Relaxed structures: GeCo

Films of GeCo with (110) faces were cut to different thicknesses. Each has the bulk's composition, and bare surfaces. The in-plane lattice was held at the bulk's, and all atoms relaxed.

The (110) surface of GeCo (Pm-3m), 4.1 Å film, spin-polarized, relaxed in PBE (Quantum ESPRESSO):
4
Lattice="2.9284 0 0 0 4.1414 0 0 0 15.0715" pbc="T T F"
Ge 0 2.071 6.406
Co 1.464 0 6.645
Co 1.464 2.071 8.426
Ge 0 0 8.666

The (110) surface of GeCo (Pm-3m), 8.3 Å film, spin-polarized, relaxed in PBE (Quantum ESPRESSO):
8
Lattice="2.9284 0 0 0 4.1414 0 0 0 19.2146" pbc="T T F"
Ge 0 2.071 6.366
Co 1.464 0 6.709
Ge 0 0 8.582
Co 1.464 2.071 8.622
Co 1.464 0 10.592
Ge 0 2.071 10.633
Co 1.464 2.071 12.506
Ge 0 0 12.848

The (110) surface of GeCo (Pm-3m), 10.4 Å film, spin-polarized, relaxed in PBE (Quantum ESPRESSO):
10
Lattice="2.9284 0 0 0 4.1414 0 0 0 21.2862" pbc="T T F"
Ge 0 2.071 6.369
Co 1.464 0 6.715
Ge 0 0 8.586
Co 1.464 2.071 8.648
Co 1.464 0 10.643
Ge 0 2.071 10.643
Co 1.464 2.071 12.638
Ge 0 0 12.701
Co 1.464 0 14.571
Ge 0 2.071 14.918
